Computed properties of Pt4Ag3Sn (I4/mmm)

Pt4Ag3Sn was derived from Pt4Cu3Sn (I4/mmm) by replacing Cu by Ag.

The DFT code relaxed the cell in r2SCAN, with the DFT code's soft PAW datasets, plane waves to 500 eV, Gaussian smearing of 0.1 eV. A copy was also relaxed with the hybrid HSE06, PBEsol and the machine-learned potential MACE-MPA-0.

Computing times, on virtual CPUs of a shared AMD EPYC server
Method | k-points | One run
r2SCAN | 9×9×9 | 66 s on 1 CPU
PBEsol | 9×9×9 | 45 s on 1 CPU
r2SCAN+rVV10 | 9×9×9 | 41 s on 1 CPU
HSE06 | 7×7×7 | 59 s on 8 CPUs
MACE-MPA-0 | n/a | under 1 s on 1 CPU
One run is the wall time to compute the 8-atom cell from scratch, at fixed geometry with those k-points, plus any analysis of its bands, orbitals and charges, which differs between methods.

HSE06 tends to make a metal's bands too wide and its moments too large, so a GGA is often nearer to measurement. The density of states is a broadened average over interpolated bands, and can be 20% or more from the value at the Fermi level itself.

The crystal is tetragonal (I4/mmm). Its primitive cell in JSON:
{"lattice_angstrom": [[0.0, -4.1379, 0.0], [-4.1379, 0.0, 0.0], [2.0689, -2.0689, -7.6886]], "species": ["Ag", "Ag", "Ag", "Sn", "Pt", "Pt", "Pt", "Pt"], "fractional": [[0.0, 0.0, 0.0], [0.2492, 0.7508, 0.5016], [0.7508, 0.2492, 0.4984], [0.5, 0.5, 0.0], [0.6221, 0.8779, 0.7558], [0.3779, 0.1221, 0.2442], [0.1221, 0.3779, 0.7558], [0.8779, 0.6221, 0.2442]]}

Property | r2SCAN | HSE06 | PBEsol | MACE-MPA-0
Formation energy (eV/atom) | −0.158 | −0.220 | −0.146 | −0.130
Volume per atom (Å³) | 16.46 | 16.46 | 16.07 | 16.89
Bulk modulus (GPa) | n/a | n/a | 189 | 140
Density of states at E_F (states/eV per atom) | 0.33 | 0.30 | 0.34 | n/a
Shear modulus (GPa) | n/a | n/a | 54 | 44
Debye temperature from elasticity (K) | n/a | n/a | 246 | 224
Highest phonon at Γ (cm⁻¹) | n/a | n/a | 193 | 168

It has no band gap in r2SCAN. It has none in HSE06 either.

At 0 K, PBEsol finds no imaginary vibration at the zone centre.